Relaxed structures: GaAl7P8

One point defect at a time was put into GaAl7P8: P vacancy (site 3 of 8); P vacancy (site 8 of 8). The perfect cell has 48 atoms. Its lattice was held, and the atoms relaxed.

A neutral P vacancy (site 3 of 8) in GaAl7P8 (R3m), 48-atom cell, spin-polarized, relaxed in PBEsol (VASP):
47
Lattice="5.7995 -3.3483 0 -5.7995 -3.3483 0 1.9332 -1.1161 -25.2462" pbc="T T T"
Al -0.002 -4.463 -25.167
Al 3.866 -4.464 -25.191
Al 1.932 -1.116 -25.191
P 1.939 -5.584 -24.373
P -0.001 -2.221 -24.369
P 3.857 -2.237 -24.369
Al 1.936 -5.582 -21.984
Al 0.001 -2.213 -21.98
Al 3.85 -2.243 -21.98
P -0.003 -6.658 -21.166
P -1.908 -3.363 -21.189
P 1.898 -3.365 -21.166
Ga -0.006 -6.536 -18.777
Ga -1.846 -3.399 -18.814
Ga 1.791 -3.424 -18.777
P 3.863 -4.46 -18.139
P 1.928 -1.115 -18.139
Al 0.018 -4.475 -16.187
Al -3.856 -4.468 -15.799
Al 3.875 -4.471 -15.799
P -1.863 -5.551 -15.121
P 1.885 -5.553 -15.112
P 0.009 -2.308 -15.121
Al -1.896 -5.564 -12.733
Al 1.905 -5.564 -12.727
Al 0.004 -2.273 -12.733
P 5.803 -3.375 -11.919
P -1.949 -3.339 -11.918
P 1.958 -3.338 -11.919
Al 5.801 -3.357 -9.533
Al -1.937 -3.346 -9.532
Al 1.941 -3.346 -9.533
P 0.003 -4.466 -8.733
P 3.868 -4.465 -8.714
P 1.935 -1.117 -8.714
Al 0.001 -4.465 -6.342
Al 3.867 -4.464 -6.33
Al 1.933 -1.117 -6.33
P -1.931 -5.579 -5.522
P 1.933 -5.58 -5.522
P -0.001 -2.235 -5.522
Al -1.932 -5.577 -3.135
Al 1.934 -5.581 -3.136
Al -0.003 -2.235 -3.135
P -1.935 -3.347 -2.312
P 1.934 -3.348 -2.328
P 5.799 -3.349 -2.328

A neutral P vacancy (site 8 of 8) in GaAl7P8 (R3m), 48-atom cell, spin-polarized, relaxed in PBEsol (VASP):
47
Lattice="5.7995 -3.3483 0 -5.7995 -3.3483 0 1.9332 -1.1161 -25.2462" pbc="T T T"
P -1.867 -5.551 -24.579
P 1.885 -5.553 -24.57
P 0.008 -2.304 -24.579
Al -1.898 -5.565 -22.188
Al 1.908 -5.566 -22.182
Al 0.005 -2.27 -22.188
P 5.803 -3.373 -21.378
P -1.947 -3.34 -21.377
P 1.957 -3.339 -21.378
Ga 5.802 -3.357 -19.001
Ga -1.935 -3.347 -18.999
Ga 1.942 -3.346 -19.001
P 0.004 -4.467 -18.207
P 3.869 -4.466 -18.19
P 1.936 -1.118 -18.19
Al 0.002 -4.465 -15.818
Al 3.867 -4.464 -15.807
Al 1.934 -1.117 -15.807
P -1.931 -5.579 -14.998
P 1.933 -5.581 -14.999
P 0 -2.235 -14.998
Al -1.934 -5.576 -12.61
Al 1.933 -5.581 -12.611
Al -0.004 -2.234 -12.61
P -1.936 -3.347 -11.786
P 1.932 -3.347 -11.802
P 5.798 -3.348 -11.802
Al -1.937 -3.346 -9.393
Al 1.93 -3.347 -9.416
Al 5.796 -3.346 -9.416
P 0.004 -4.467 -8.595
P 3.863 -4.452 -8.594
P 1.921 -1.12 -8.594
Al 0.003 -4.466 -6.206
Al 3.863 -4.447 -6.205
Al 1.916 -1.122 -6.205
P 1.957 -5.594 -5.399
P -1.939 -5.542 -5.386
P -0.036 -2.246 -5.386
Al 2.054 -5.65 -3.014
Al -1.944 -5.43 -2.995
Al -0.136 -2.298 -2.995
P -0.003 -6.688 -2.362
P 1.924 -3.35 -2.362
Al -1.919 -3.357 -0.403
Al -5.792 -3.352 -0.016
Al 1.94 -3.353 -0.016
